Computed properties of HfZrSb (C2/c)

This crystal was built from Zr2Sb (I4/mmm) by replacing 50% of the Zr by Hf in an ordered pattern.

r2SCAN: meta-GGA DFT (our DFT code), gave the structure
HSE06: hybrid DFT (our DFT code), relaxed for itself
PBEsol: plane-wave DFT (our DFT code), relaxed for itself
MACE-MPA-0: machine-learned potential, relaxed for itself

Computing times, on virtual CPUs of a shared AMD EPYC server
Method | k-points | One run
r2SCAN (our DFT code) | 6×6×6 | 3.2 min on 4 CPUs
PBEsol (our DFT code) | 6×6×6 | 2.3 min on 1 CPU
SCAN (VASP) | 6×6×6 | not given
HSE03 (our DFT code) | 6×6×6 | 2.3 min on 16 CPUs
HSE06 (our DFT code) | 6×6×6 | 2 min on 16 CPUs
MACE-MPA-0 | n/a | under 1 s on 1 CPU
One run is the wall time to compute the 12-atom cell from scratch, at fixed geometry with those k-points, plus any analysis of its bands, orbitals and charges, which differs between methods.

HSE06 tends to make a metal's bands too wide and its moments too large, so a GGA is often nearer to measurement. The density of states is a broadened average over interpolated bands, and can be 20% or more from the value at the Fermi level itself.

Method | Formation energy (eV/atom) | Volume per atom (Å³) | Bulk modulus (GPa) | Density of states within 0.4 eV of E_F (states/eV per atom)
r2SCAN | −0.628 | 22.30 | n/a | 0.60
HSE06 | −0.656 | 22.15 | n/a | 0.49
PBEsol | −0.605 | 21.67 | 121 | 0.66
MACE-MPA-0 | −0.532 | 22.32 | 118 | n/a

It has no band gap in r2SCAN, and the states at the Fermi level are mainly Zr d and Hf d. It has none in HSE03 or HSE06 either.

At 0 K, r2SCAN finds no imaginary vibration at the zone centre.

The crystal is monoclinic (C2/c). Its primitive cell in extended XYZ format, in Å:
12
Lattice="-4.1525 4.109 0 -4.1514 -4.1079 0 2.0757 2.054 7.8423" pbc="T T T"
Zr -4.152 2.055 0
Zr -4.152 -2.054 0
Zr -4.152 0.001 2.756
Zr -2.076 -2.054 5.086
Hf -2.076 0 0
Hf -6.228 0.001 0
Hf 0 0 2.722
Hf -2.076 2.055 5.12
Sb 0 0 5.643
Sb -4.152 0.001 5.664
Sb -2.076 2.055 2.199
Sb -2.076 -2.054 2.179